Relaxed structures: Ti2HfCN2

In Ti2HfCN2, every Hf atom was replaced by V or Nb. Each began in the structure of Ti2HfCN2, and the atoms and the lattice relaxed within its symmetry.

Ti2HfCN2 (I4/mmm), relaxed in optB86b-vdW (VASP):
{"group": "I4/mmm", "cell": {"a": 3.119, "c": 12.992}, "sites": [["C", "2b", 0, 0, 0.5], ["Hf", "2a", 0, 0, 0], ["N", "4e", 0, 0, 0.1709], ["Ti", "4e", 0, 0, 0.3314]]}

Ti2VCN2 (I4/mmm), relaxed in optB86b-vdW (VASP):
{"group": "I4/mmm", "cell": {"a": 2.96, "c": 12.75}, "sites": [["C", "2b", 0, 0, 0.5], ["N", "4e", 0, 0, 0.167], ["Ti", "4e", 0, 0, 0.3379], ["V", "2a", 0, 0, 0]]}

Ti2NbCN2 (I4/mmm), relaxed in optB86b-vdW (VASP):
{"group": "I4/mmm", "cell": {"a": 3.062, "c": 12.926}, "sites": [["C", "2b", 0, 0, 0.5], ["N", "4e", 0, 0, 0.1703], ["Nb", "2a", 0, 0, 0], ["Ti", "4e", 0, 0, 0.3336]]}

Ti2NbCN2 (I4/mmm), held on the lattice of Ti2HfCN2, relaxed in PBEsol (our DFT code):
{"group": "I4/mmm", "cell": {"a": 3.099, "c": 12.931}, "sites": [["C", "2b", 0, 0, 0.5], ["N", "4e", 0, 0, 0.1702], ["Nb", "2a", 0, 0, 0], ["Ti", "4e", 0, 0, 0.3331]]}

Ti2NbCN2 (I4/mmm), held on the lattice of Ti2HfCN2, relaxed in optB86b-vdW (VASP):
{"group": "I4/mmm", "cell": {"a": 3.119, "c": 12.992}, "sites": [["C", "2b", 0, 0, 0.5], ["N", "4e", 0, 0, 0.1701], ["Nb", "2a", 0, 0, 0], ["Ti", "4e", 0, 0, 0.3332]]}

Ti2NbCN2 (I4/mmm), held on the lattice of Ti2HfCN2, relaxed in r2SCAN (our DFT code):
{"group": "I4/mmm", "cell": {"a": 3.122, "c": 13.003}, "sites": [["C", "2b", 0, 0, 0.5], ["N", "4e", 0, 0, 0.1704], ["Nb", "2a", 0, 0, 0], ["Ti", "4e", 0, 0, 0.3334]]}
